Monoclinic C10H4I2N4S4 from first principles

This crystal was modelled from C10H4Br2N4S4 (P21/c) by replacing Br by I.

rVV10: plane-wave DFT (our DFT code), gave the structure
HSE06+D3(BJ): hybrid DFT (VASP), at the rVV10 geometry
TM: meta-GGA DFT (VASP), at the rVV10 geometry

Computing times, on virtual CPUs of a shared AMD EPYC server
Method | k-points | One run
rVV10 (our DFT code) | 2×3×2 | 58 s on 2 CPUs
TM (VASP) | 2×3×2 | not given
r2SCAN+D3(BJ) (VASP) | 2×3×2 | not given
HSE06+D3(BJ) (VASP) | 1×2×1 | not given
HISS (our DFT code) | 2×3×2 | 4.3 min on 4 CPUs
One run is the wall time to compute the 48-atom cell from scratch, at fixed geometry with those k-points, plus any analysis of its bands, orbitals and charges, which differs between methods. Semilocal runs correct the energies, forces and stresses of HISS (our DFT code) for a coarse k-mesh, and a single run's time leaves them out.

The cell's proportions changed by 35% as it relaxed. Spin-orbit coupling is left out of the properties listed below, though the crystal holds I. The formation energy's elemental references include diamond-cubic C, the I2 molecule and the S8 molecule. TM is Tao and Mo's meta-GGA, which comes from an expansion of the density matrix. TM typically makes a semiconductor's gap 1.0 eV too narrow.

Monoclinic, P21/c (No. 14), with a = 13.038 Å, b = 5.326 Å, c = 11.341 Å, β = 101.8°
H 4e (0.1110, 0.257, 0.0822), 4e (0.2504, 0.619, 0.1503)
C 4e (0.1776, 0.286, 0.4225), 4e (0.1691, 0.317, 0.0316), 4e (0.2440, 0.510, 0.0681), 4e (0.6917, 0.449, 0.0129), 4e (0.6091, 0.260, 0.0074)
N 4e (0.5612, 0.261, 0.1010), 4e (0.4051, 0.888, 0.0895)
S 4e (0.4726, 0.117, 0.1511), 4e (0.2773, 0.151, 0.3635)
I 4e (0.0830, 0.573, 0.3289)

At 0 K, rVV10 finds no imaginary vibration at the zone centre. In rVV10 it is unstable against its elements.

Property | Method and value
Band gap (eV) | rVV10 gives 0.99, HSE06+D3(BJ) gives 1.60, TM gives 1.07
Formation energy (eV/atom) | rVV10 gives 0.133
Volume per atom (Å³) | rVV10 gives 16.06
Bulk modulus (GPa) | rVV10 gives 13

In rVV10 the gap is direct; the valence edge is mainly C p and S p; the conduction edge is mainly N p and S p. The machine-learned potential SevenNet-0+D3(BJ) has no result, as it relaxes the crystal to another structure.